Relaxed structures: PtPdGeSi

A uniaxial stress strained PtPdGeSi along [100]. Positive strain is tensile. Indices refer to the conventional cell of the ordered crystal (Pm). The atoms and the rest of the lattice relaxed, so that the only stress is the imposed one.

PtPdGeSi (Pm), relaxed in SCAN (VASP):
{"group": "Pm", "cell": {"a": 5.622, "b": 3.596, "c": 6.051, "beta": 90.1}, "sites": [["Ge", "1a", 0.8113, 0, 0.4155], ["Ge", "1b", 0.1818, 0.5, 0.585], ["Pd", "1a", 0.5013, 0, 0.7057], ["Pd", "1b", 0.0039, 0.5, 0.185], ["Pt", "1a", 0.996, 0, 0.8198], ["Pt", "1b", 0.496, 0.5, 0.2896], ["Si", "1a", 0.3177, 0, 0.0801], ["Si", "1b", 0.6919, 0.5, 0.9194]]}

PtPdGeSi (Pm), +0.8% uniaxial strain along [100], relaxed in r2SCAN (VASP):
{"group": "Pm", "cell": {"a": 5.718, "b": 3.585, "c": 6.123, "beta": 90.16}, "sites": [["Ge", "1a", 0.8128, 0, 0.4182], ["Ge", "1b", 0.1822, 0.5, 0.5829], ["Pd", "1a", 0.5019, 0, 0.7038], ["Pd", "1b", 0.0032, 0.5, 0.1866], ["Pt", "1a", 0.9964, 0, 0.8207], ["Pt", "1b", 0.4945, 0.5, 0.2893], ["Si", "1a", 0.3183, 0, 0.0768], ["Si", "1b", 0.6907, 0.5, 0.9217]]}

PtPdGeSi (Pm), +0.8% uniaxial strain along [100], relaxed in PBEsol (VASP):
{"group": "Pm", "cell": {"a": 5.683, "b": 3.577, "c": 6.069, "beta": 90.18}, "sites": [["Ge", "1a", 0.8145, 0, 0.4163], ["Ge", "1b", 0.1818, 0.5, 0.5846], ["Pd", "1a", 0.4992, 0, 0.7008], ["Pd", "1b", 0.0065, 0.5, 0.1847], ["Pt", "1a", 0.9931, 0, 0.8219], ["Pt", "1b", 0.4975, 0.5, 0.293], ["Si", "1a", 0.3189, 0, 0.0785], ["Si", "1b", 0.6885, 0.5, 0.9201]]}

PtPdGeSi (Pm), +1.6% uniaxial strain along [100], relaxed in r2SCAN (VASP):
{"group": "Pm", "cell": {"a": 5.763, "b": 3.57, "c": 6.113, "beta": 90.2}, "sites": [["Ge", "1a", 0.8124, 0, 0.4186], ["Ge", "1b", 0.1825, 0.5, 0.5825], ["Pd", "1a", 0.5024, 0, 0.7039], ["Pd", "1b", 0.0034, 0.5, 0.1869], ["Pt", "1a", 0.9964, 0, 0.8206], ["Pt", "1b", 0.4938, 0.5, 0.289], ["Si", "1a", 0.3178, 0, 0.0761], ["Si", "1b", 0.6912, 0.5, 0.9224]]}

PtPdGeSi (Pm), +1.6% uniaxial strain along [100], relaxed in PBEsol (VASP):
{"group": "Pm", "cell": {"a": 5.728, "b": 3.56, "c": 6.062, "beta": 90.22}, "sites": [["Ge", "1a", 0.814, 0, 0.4169], ["Ge", "1b", 0.1822, 0.5, 0.584], ["Pd", "1a", 0.4995, 0, 0.7009], ["Pd", "1b", 0.0069, 0.5, 0.1851], ["Pt", "1a", 0.9929, 0, 0.8218], ["Pt", "1b", 0.497, 0.5, 0.2928], ["Si", "1a", 0.3183, 0, 0.0775], ["Si", "1b", 0.6892, 0.5, 0.921]]}

PtPdGeSi (Pm), +2.4% uniaxial strain along [100], relaxed in r2SCAN (VASP):
{"group": "Pm", "cell": {"a": 5.809, "b": 3.558, "c": 6.101, "beta": 90.24}, "sites": [["Ge", "1a", 0.8122, 0, 0.4189], ["Ge", "1b", 0.1828, 0.5, 0.5823], ["Pd", "1a", 0.5028, 0, 0.7038], ["Pd", "1b", 0.0035, 0.5, 0.1872], ["Pt", "1a", 0.9964, 0, 0.8205], ["Pt", "1b", 0.4932, 0.5, 0.2889], ["Si", "1a", 0.3174, 0, 0.0754], ["Si", "1b", 0.6917, 0.5, 0.923]]}

PtPdGeSi (Pm), +2.4% uniaxial strain along [100], relaxed in PBEsol (VASP):
{"group": "Pm", "cell": {"a": 5.774, "b": 3.543, "c": 6.055, "beta": 90.25}, "sites": [["Ge", "1a", 0.8135, 0, 0.4174], ["Ge", "1b", 0.1825, 0.5, 0.5835], ["Pd", "1a", 0.4998, 0, 0.701], ["Pd", "1b", 0.0073, 0.5, 0.1855], ["Pt", "1a", 0.9928, 0, 0.8216], ["Pt", "1b", 0.4965, 0.5, 0.2926], ["Si", "1a", 0.3178, 0, 0.0766], ["Si", "1b", 0.6898, 0.5, 0.9218]]}

PtPdGeSi (Pm), +2.4% uniaxial strain along [100], relaxed in SCAN (VASP):
{"group": "Pm", "cell": {"a": 5.757, "b": 3.549, "c": 6.03, "beta": 90.22}, "sites": [["Ge", "1a", 0.8102, 0, 0.4172], ["Ge", "1b", 0.1826, 0.5, 0.5833], ["Pd", "1a", 0.5023, 0, 0.7058], ["Pd", "1b", 0.0039, 0.5, 0.1863], ["Pt", "1a", 0.9963, 0, 0.8196], ["Pt", "1b", 0.494, 0.5, 0.2889], ["Si", "1a", 0.317, 0, 0.077], ["Si", "1b", 0.6936, 0.5, 0.9219]]}

PtPdGeSi (Pm), +2.4% uniaxial strain along [100], other dimensions held, relaxed in r2SCAN (VASP):
{"group": "Pm", "cell": {"a": 5.809, "b": 3.599, "c": 6.134, "beta": 90.13}, "sites": [["Ge", "1a", 0.8108, 0, 0.4179], ["Ge", "1b", 0.1834, 0.5, 0.5833], ["Pd", "1a", 0.5041, 0, 0.7053], ["Pd", "1b", 0.0018, 0.5, 0.1876], ["Pt", "1a", 0.9982, 0, 0.8205], ["Pt", "1b", 0.4918, 0.5, 0.2869], ["Si", "1a", 0.3166, 0, 0.0766], ["Si", "1b", 0.6932, 0.5, 0.9219]]}

PtPdGeSi (Pm), +2.4% uniaxial strain along [100], other dimensions held, relaxed in PBEsol (VASP):
{"group": "Pm", "cell": {"a": 5.774, "b": 3.593, "c": 6.077, "beta": 90.15}, "sites": [["Ge", "1a", 0.8124, 0, 0.4159], ["Ge", "1b", 0.1831, 0.5, 0.5851], ["Pd", "1a", 0.501, 0, 0.7022], ["Pd", "1b", 0.0056, 0.5, 0.1857], ["Pt", "1a", 0.9944, 0, 0.8216], ["Pt", "1b", 0.4952, 0.5, 0.291], ["Si", "1a", 0.3171, 0, 0.0784], ["Si", "1b", 0.6912, 0.5, 0.9202]]}
